Tetragonal Ta2IrCo2 from first principles

The starting structure is a calculated one from the Alexandria database (agm002970324).

How was it computed?
The geometry is from r2SCAN (VASP, 500 eV cutoff) under symmetry constraints. Values from PBEsol (VASP) and the machine-learned potential PET-OMat-S follow a separate relaxation.

Computing times, on virtual CPUs of a shared Intel Xeon server
Method | k-points | One run
r2SCAN (VASP) | 5×5×12 | not given
r2SCAN (GPAW) | 5×5×12 | 2.8 min on 8 CPUs
PBEsol (VASP) | 5×5×12 | not given
rSCAN (VASP) | 5×5×12 | not given
SCAN+rVV10 (VASP) | 5×5×12 | not given
PET-OMat-S | n/a | under 1 s on 1 CPU
One run is the wall time to compute the 10-atom cell from scratch, at fixed geometry with those k-points, plus any analysis of its bands, orbitals and charges, which differs between methods.

The properties listed below are for a state with no moment on Co. The density of states is a broadened average over interpolated bands, and can be 20% or more from the value at the Fermi level itself.

Where are the atoms?
data_Ta2IrCo2
_symmetry_space_group_name_H-M 'P4/mbm'
_symmetry_Int_Tables_number 127
_cell_length_a 6.784
_cell_length_b 6.784
_cell_length_c 3.008
_cell_angle_alpha 90
_cell_angle_beta 90
_cell_angle_gamma 90
loop_
_atom_site_label
_atom_site_fract_x
_atom_site_fract_y
_atom_site_fract_z
Co1 0.1251 0.3749 0.5
Ta1 0.3233 0.1767 0
Ir1 0 0 0.5

What does the calculation predict?
Method | Formation energy (eV/atom) | Volume per atom (Å³) | Bulk modulus (GPa) | Density of states within 0.4 eV of E_F (states/eV per atom)
r2SCAN | −0.315 | 13.84 | n/a | 0.82
PBEsol | −0.389 | 13.65 | n/a | 0.86
PET-OMat-S | −0.369 | 14.11 | 250 | n/a

It has no band gap in r2SCAN.

What is known of its stability?
At 0 K, PET-OMat-S finds it unstable, with imaginary vibration in a supercell of 20 atoms (down to 25i cm⁻¹).